Relaxed structures: MgHf2O5

One point defect at a time was put into MgHf2O5: O vacancy (site 3 of 5); Hf-on-Mg antisite; H interstitial. The perfect cell has 32 atoms. Its lattice was held, and the atoms relaxed.

MgHf2O5 (Cmc21), relaxed in HSE06:
{"group": "Cmc2_1", "cell": {"a": 3.913, "b": 10.345, "c": 10.48}, "sites": [["Hf", "4a", 0, 0.3134, 0.2533], ["Hf", "4a", 0, 0.3668, 0.5575], ["Mg", "4a", 0, 0.3595, 0.9374], ["O", "4a", 0, 0.1843, 0.0838], ["O", "4a", 0, 0.2077, 0.4271], ["O", "4a", 0, 0.2555, 0.7433], ["O", "4a", 0, 0.4488, 0.1148], ["O", "4a", 0, 0.4563, 0.3828]]}

MgHf2O5 (Cmc21), relaxed in PBEsol:
{"group": "Cmc2_1", "cell": {"a": 3.909, "b": 10.326, "c": 10.455}, "sites": [["Hf", "4a", 0, 0.1336, 0.0573], ["Hf", "4a", 0, 0.1872, 0.7534], ["Mg", "4a", 0, 0.141, 0.4375], ["O", "4a", 0, 0.0437, 0.8825], ["O", "4a", 0, 0.0507, 0.6155], ["O", "4a", 0, 0.2439, 0.2435], ["O", "4a", 0, 0.2931, 0.9272], ["O", "4a", 0, 0.3151, 0.583]]}

MgHf2O5 (Cmc21), relaxed in r2SCAN:
{"group": "Cmc2_1", "cell": {"a": 3.912, "b": 10.32, "c": 10.483}, "sites": [["Hf", "4a", 0, 0.133, 0.0574], ["Hf", "4a", 0, 0.1871, 0.7535], ["Mg", "4a", 0, 0.1412, 0.4373], ["O", "4a", 0, 0.0434, 0.8824], ["O", "4a", 0, 0.0516, 0.6149], ["O", "4a", 0, 0.2438, 0.2439], ["O", "4a", 0, 0.2932, 0.9275], ["O", "4a", 0, 0.3159, 0.5831]]}

MgHf2O5 (Cmc21), relaxed in r2SCAN+rVV10:
{"group": "Cmc2_1", "cell": {"a": 3.907, "b": 10.294, "c": 10.455}, "sites": [["Hf", "4a", 0, 0.1326, 0.9425], ["Hf", "4a", 0, 0.1877, 0.2464], ["Mg", "4a", 0, 0.1414, 0.563], ["O", "4a", 0, 0.0432, 0.118], ["O", "4a", 0, 0.0522, 0.3853], ["O", "4a", 0, 0.243, 0.7557], ["O", "4a", 0, 0.2936, 0.0721], ["O", "4a", 0, 0.3164, 0.4169]]}

A neutral O vacancy (site 3 of 5) in MgHf2O5 (Cmc21), 32-atom cell, relaxed in HSE06:
31
Lattice="1.9566 5.1726 0 -5.8699 5.1726 0 -3.9133 0 10.4799" pbc="T T T"
Mg 0.006 1.452 0.64
Mg -1.963 6.615 0.662
O -1.957 2.142 0.784
O -3.912 7.322 0.764
O -1.952 4.712 1.237
O -3.921 9.897 1.211
Hf -1.96 3.229 2.607
Hf -3.91 8.426 2.587
O -5.848 7.719 2.727
O -1.979 7.698 2.718
O -5.841 4.656 4.031
O -1.983 4.651 4.035
O -1.956 1.908 4.357
Hf -5.831 6.566 4.633
Hf -1.995 6.554 4.631
Mg -5.86 3.743 5.901
Mg -1.968 3.712 5.881
O -3.931 3.006 5.987
O -5.852 8.197 5.989
O -5.818 5.638 6.459
O -2.008 5.62 6.456
Hf -3.924 1.922 7.817
Hf -5.859 7.105 7.824
O -1.958 2.635 7.913
O -5.869 2.658 7.944
O -3.912 0.522 9.262
O -5.871 5.699 9.274
O -3.914 3.25 9.608
O -5.869 8.434 9.604
Hf -5.869 3.792 9.89
Hf -7.828 8.96 9.872

A neutral O vacancy (site 3 of 5) in MgHf2O5 (Cmc21), 32-atom cell, relaxed in PBEsol:
31
Lattice="1.9543 5.1629 0 -5.863 5.1629 0 -3.9087 0 10.4553" pbc="T T T"
Mg 0.006 1.455 0.641
Mg -1.961 6.609 0.661
O -1.955 2.13 0.782
O -3.908 7.3 0.762
O -1.951 4.703 1.239
O -3.917 9.877 1.212
Hf -1.959 3.217 2.601
Hf -3.905 8.403 2.58
O -5.84 7.701 2.717
O -1.977 7.675 2.707
O -1.989 4.648 4.02
O -5.823 4.657 4.01
O -1.954 1.906 4.354
Hf -1.989 6.547 4.624
Hf -5.827 6.56 4.625
Mg -5.851 3.728 5.879
Mg -1.967 3.701 5.869
O -3.923 3.006 5.972
O -5.848 8.192 5.974
O -5.8 5.628 6.445
O -2.017 5.611 6.445
Hf -3.922 1.925 7.799
Hf -5.851 7.097 7.806
O -1.955 2.633 7.892
O -5.862 2.662 7.922
O -3.905 0.515 9.234
O -5.865 5.683 9.245
O -3.91 3.239 9.594
O -5.862 8.411 9.591
Hf -5.863 3.781 9.87
Hf -7.819 8.938 9.851

A neutral O vacancy (site 3 of 5) in MgHf2O5 (Cmc21), 32-atom cell, relaxed in r2SCAN:
31
Lattice="1.9559 5.16 0 -5.8678 5.16 0 -3.9119 0 10.4829" pbc="T T T"
Mg 0.006 1.456 0.645
Mg -1.962 6.606 0.665
O -1.957 2.128 0.78
O -3.911 7.295 0.761
O -1.951 4.703 1.242
O -3.92 9.875 1.217
Hf -1.959 3.215 2.606
Hf -3.909 8.396 2.587
O -5.847 7.689 2.719
O -1.977 7.67 2.711
O -5.838 4.637 4.034
O -1.981 4.635 4.035
O -1.955 1.901 4.366
Hf -5.828 6.547 4.634
Hf -1.995 6.536 4.632
Mg -5.858 3.73 5.909
Mg -1.966 3.695 5.884
O -3.932 3.006 5.984
O -5.847 8.186 5.985
O -5.81 5.623 6.465
O -2.013 5.603 6.462
Hf -3.923 1.923 7.817
Hf -5.857 7.094 7.825
O -1.957 2.635 7.906
O -5.867 2.661 7.939
O -3.91 0.525 9.265
O -5.869 5.69 9.276
O -3.913 3.246 9.617
O -5.867 8.417 9.614
Hf -5.867 3.786 9.895
Hf -7.826 8.941 9.878

A neutral O vacancy (site 3 of 5) in MgHf2O5 (Cmc21), 32-atom cell, relaxed in r2SCAN+rVV10:
31
Lattice="1.9535 5.1469 0 -5.8604 5.1469 0 -3.9069 0 10.4549" pbc="T T T"
Mg 0.005 1.455 0.647
Mg -1.959 6.592 0.666
O -1.955 2.118 0.774
O -3.906 7.272 0.754
O -1.947 4.694 1.244
O -3.916 9.852 1.219
Hf -1.956 3.2 2.599
Hf -3.904 8.369 2.579
O -1.975 7.644 2.699
O -5.84 7.661 2.705
O -5.833 4.618 4.026
O -1.977 4.617 4.027
O -1.953 1.889 4.356
Hf -5.819 6.526 4.62
Hf -1.995 6.516 4.619
Mg -5.851 3.719 5.898
Mg -1.963 3.682 5.87
O -3.927 3.002 5.963
O -5.84 8.169 5.964
O -2.013 5.586 6.449
O -5.8 5.608 6.452
Hf -3.919 1.924 7.795
Hf -5.849 7.082 7.804
O -1.955 2.636 7.881
O -5.859 2.664 7.914
O -3.905 0.53 9.243
O -5.862 5.682 9.253
O -3.908 3.242 9.592
O -5.86 8.401 9.589
Hf -5.859 3.78 9.868
Hf -7.816 8.922 9.851

A neutral Hf-on-Mg antisite in MgHf2O5 (Cmc21), 32-atom cell, relaxed in HSE06:
32
Lattice="1.9566 5.1726 0 -5.8699 5.1726 0 -3.9133 0 10.4799" pbc="T T T"
Mg -0.004 1.417 0.689
O -1.971 2.107 0.789
Hf -1.995 6.426 0.768
O -3.934 7.268 0.783
O -0.949 4.7 1.191
O -3.913 9.863 1.2
Hf -1.971 3.47 2.491
O -2.015 7.601 2.636
Hf -3.962 8.462 2.596
O -5.87 7.684 2.684
O -5.92 4.703 4.019
O -2.04 4.745 3.998
O -1.995 2.042 4.358
O -3.947 7.18 4.427
Hf -5.924 6.618 4.595
Hf -1.977 6.64 4.648
Mg -5.909 3.746 5.869
Mg -1.995 3.755 5.861
O -3.954 3.079 6.033
O -5.906 8.227 6.028
O -1.947 5.652 6.443
O -5.924 5.637 6.454
Hf -3.934 1.937 7.829
Hf -5.91 7.101 7.788
O -1.977 2.645 7.909
O -5.914 2.618 7.966
O -3.926 0.492 9.247
O -5.973 5.639 9.325
O -3.906 3.182 9.601
O -5.922 8.222 9.659
Hf -5.894 3.711 9.925
Hf -7.845 8.955 9.87

A neutral Hf-on-Mg antisite in MgHf2O5 (Cmc21), 32-atom cell, relaxed in PBEsol:
32
Lattice="1.9543 5.1629 0 -5.863 5.1629 0 -3.9087 0 10.4553" pbc="T T T"
Mg -0.003 1.422 0.684
O -1.969 2.091 0.789
Hf -1.988 6.428 0.757
O -3.925 7.242 0.784
O -0.957 4.691 1.184
O -3.901 9.845 1.201
Hf -1.968 3.453 2.49
O -2.008 7.592 2.628
Hf -3.953 8.438 2.59
O -5.865 7.669 2.67
O -5.923 4.696 4.006
O -2.053 4.741 3.982
O -1.991 2.04 4.34
O -3.942 7.165 4.42
Hf -5.916 6.607 4.584
Hf -1.973 6.633 4.636
Mg -5.904 3.734 5.86
Mg -1.992 3.745 5.85
O -3.949 3.081 6.016
O -5.902 8.218 6.012
O -5.914 5.627 6.443
O -1.934 5.645 6.429
Hf -3.928 1.941 7.811
Hf -5.9 7.095 7.769
O -5.905 2.625 7.942
O -1.975 2.65 7.887
O -3.93 0.484 9.215
O -5.985 5.623 9.298
O -3.897 3.163 9.601
O -5.913 8.193 9.654
Hf -7.831 8.933 9.849
Hf -5.884 3.704 9.904

A neutral Hf-on-Mg antisite in MgHf2O5 (Cmc21), 32-atom cell, relaxed in r2SCAN:
32
Lattice="1.9559 5.16 0 -5.8678 5.16 0 -3.9119 0 10.4829" pbc="T T T"
Mg -0.006 1.421 0.691
O -1.97 2.096 0.786
Hf -1.994 6.411 0.767
O -3.934 7.239 0.781
O -0.942 4.691 1.2
O -3.903 9.841 1.204
Hf -1.969 3.455 2.491
O -2.014 7.582 2.635
Hf -3.96 8.435 2.595
O -5.868 7.656 2.678
O -5.923 4.684 4.021
O -2.05 4.729 3.999
O -1.994 2.03 4.361
O -3.946 7.154 4.434
Hf -5.922 6.598 4.597
Hf -1.976 6.622 4.651
Mg -5.909 3.73 5.877
Mg -1.994 3.741 5.866
O -3.953 3.081 6.03
O -5.905 8.216 6.025
O -1.941 5.637 6.449
O -5.923 5.62 6.461
Hf -3.933 1.939 7.829
Hf -5.908 7.091 7.787
O -1.978 2.648 7.902
O -5.911 2.623 7.957
O -3.928 0.496 9.249
O -5.973 5.628 9.324
O -3.903 3.174 9.612
O -5.92 8.207 9.666
Hf -5.891 3.704 9.928
Hf -7.841 8.936 9.873

A neutral Hf-on-Mg antisite in MgHf2O5 (Cmc21), 32-atom cell, relaxed in r2SCAN+rVV10:
32
Lattice="1.9535 5.1469 0 -5.8604 5.1469 0 -3.9069 0 10.4549" pbc="T T T"
Mg -0.007 1.42 0.691
O -1.968 2.086 0.781
Hf -1.991 6.394 0.767
O -3.93 7.219 0.775
O -0.933 4.677 1.199
O -3.894 9.819 1.205
Hf -1.965 3.443 2.485
O -2.01 7.562 2.627
Hf -3.956 8.409 2.588
O -5.863 7.629 2.666
O -5.921 4.667 4.013
O -2.05 4.714 3.99
O -1.991 2.024 4.346
O -3.942 7.131 4.423
Hf -5.916 6.577 4.584
Hf -1.973 6.605 4.638
Mg -5.903 3.717 5.866
Mg -1.991 3.73 5.852
O -3.947 3.079 6.01
O -5.899 8.199 6.005
O -5.916 5.603 6.447
O -1.933 5.621 6.435
Hf -3.927 1.94 7.807
Hf -5.901 7.077 7.766
O -5.904 2.623 7.931
O -1.975 2.649 7.879
O -3.926 0.501 9.227
O -5.967 5.615 9.296
O -3.898 3.171 9.588
O -5.912 8.188 9.643
Hf -7.83 8.916 9.847
Hf -5.883 3.695 9.899

A neutral H interstitial in MgHf2O5 (Cmc21), 32-atom cell, spin-polarized, relaxed in HSE06:
33
Lattice="1.9566 5.1726 0 -5.8699 5.1726 0 -3.9133 0 10.4799" pbc="T T T"
Mg 0.076 1.464 0.639
Mg -1.875 6.632 0.655
O -1.88 2.156 0.77
O -3.832 7.331 0.774
O -5.786 4.739 1.229
O -1.887 4.736 1.224
Hf -1.885 3.256 2.588
Hf -3.828 8.437 2.593
O -3.836 2.539 2.674
O -5.791 7.729 2.723
O -1.939 4.649 4.049
O -5.72 4.642 4.102
O -1.897 1.915 4.324
O -3.829 7.104 4.317
Hf -5.789 6.56 4.633
Hf -1.885 6.563 4.618
Mg -5.839 3.683 5.915
Mg -1.91 3.716 5.902
O -3.875 3.021 6.004
O -5.836 8.165 5.996
H -7.603 5.495 6.5
O -6.626 5.574 6.482
O -1.632 5.629 6.461
Hf -3.851 1.943 7.828
Hf -5.78 7.088 7.815
O -5.784 2.741 7.937
O -7.776 7.843 7.934
O -5.737 5.692 9.247
O -3.873 0.522 9.26
O -3.835 3.233 9.635
O -5.794 8.423 9.576
Hf -5.792 3.789 9.875
Hf -7.752 8.962 9.872

A neutral H interstitial in MgHf2O5 (Cmc21), 32-atom cell, spin-polarized, relaxed in PBEsol:
33
Lattice="1.9543 5.1629 0 -5.863 5.1629 0 -3.9087 0 10.4553" pbc="T T T"
Mg 0.072 1.465 0.639
Mg -1.876 6.625 0.654
O -1.881 2.145 0.768
O -3.831 7.307 0.771
O -5.779 4.728 1.228
O -1.885 4.727 1.226
Hf -1.887 3.247 2.583
Hf -3.825 8.413 2.587
O -3.832 2.525 2.665
O -5.788 7.707 2.711
O -1.953 4.643 4.042
O -5.71 4.635 4.084
O -1.894 1.919 4.321
O -3.825 7.087 4.303
Hf -5.784 6.55 4.613
Hf -1.883 6.555 4.609
Mg -5.83 3.693 5.913
Mg -1.899 3.702 5.894
O -3.877 3.017 5.989
O -5.813 8.145 5.983
O -1.547 5.618 6.448
H -7.623 5.52 6.474
O -6.615 5.582 6.462
Hf -3.85 1.939 7.808
Hf -5.775 7.079 7.803
O -5.781 2.742 7.92
O -7.766 7.833 7.91
O -3.884 0.512 9.23
O -5.733 5.674 9.221
O -3.833 3.218 9.616
O -5.792 8.4 9.559
Hf -5.787 3.775 9.855
Hf -7.747 8.939 9.85

A neutral H interstitial in MgHf2O5 (Cmc21), 32-atom cell, spin-polarized, relaxed in r2SCAN:
33
Lattice="1.9559 5.16 0 -5.8678 5.16 0 -3.9119 0 10.4829" pbc="T T T"
Mg 0.077 1.467 0.643
Mg -1.874 6.623 0.656
O -1.88 2.142 0.766
O -3.831 7.304 0.771
O -5.784 4.731 1.234
O -1.888 4.727 1.228
Hf -1.885 3.243 2.585
Hf -3.826 8.412 2.591
O -3.835 2.526 2.668
O -5.789 7.702 2.717
O -1.939 4.634 4.05
O -5.714 4.627 4.102
O -1.896 1.909 4.332
O -3.827 7.083 4.323
Hf -5.787 6.543 4.633
Hf -1.885 6.545 4.62
Mg -5.836 3.675 5.92
Mg -1.91 3.699 5.906
O -3.874 3.023 6.002
O -5.831 8.152 5.995
H -7.602 5.475 6.506
O -6.622 5.557 6.488
O -1.636 5.613 6.466
Hf -3.851 1.944 7.828
Hf -5.776 7.074 7.815
O -5.782 2.743 7.934
O -7.774 7.829 7.929
O -3.873 0.525 9.263
O -5.733 5.682 9.25
O -3.834 3.23 9.644
O -5.793 8.407 9.583
Hf -5.79 3.782 9.879
Hf -7.749 8.942 9.875

A neutral H interstitial in MgHf2O5 (Cmc21), 32-atom cell, spin-polarized, relaxed in r2SCAN+rVV10:
33
Lattice="1.9535 5.1469 0 -5.8604 5.1469 0 -3.9069 0 10.4549" pbc="T T T"
Mg 0.076 1.467 0.644
Mg -1.872 6.608 0.655
O -1.878 2.132 0.761
O -3.826 7.281 0.765
O -5.775 4.721 1.234
O -1.885 4.717 1.229
Hf -1.883 3.229 2.578
Hf -3.821 8.386 2.584
O -3.83 2.512 2.657
O -5.781 7.676 2.704
O -1.942 4.616 4.042
O -5.705 4.61 4.093
O -1.893 1.899 4.32
O -3.823 7.061 4.313
Hf -5.78 6.523 4.621
Hf -1.882 6.525 4.606
Mg -5.827 3.668 5.909
Mg -1.907 3.688 5.893
O -3.868 3.019 5.982
O -5.823 8.137 5.974
H -7.601 5.462 6.492
O -6.618 5.546 6.472
O -1.62 5.597 6.453
Hf -3.846 1.943 7.806
Hf -5.769 7.06 7.792
O -5.775 2.744 7.908
O -7.763 7.815 7.904
O -3.872 0.528 9.239
O -5.724 5.672 9.227
O -3.829 3.223 9.62
O -5.785 8.389 9.557
Hf -7.739 8.922 9.847
Hf -5.783 3.775 9.853
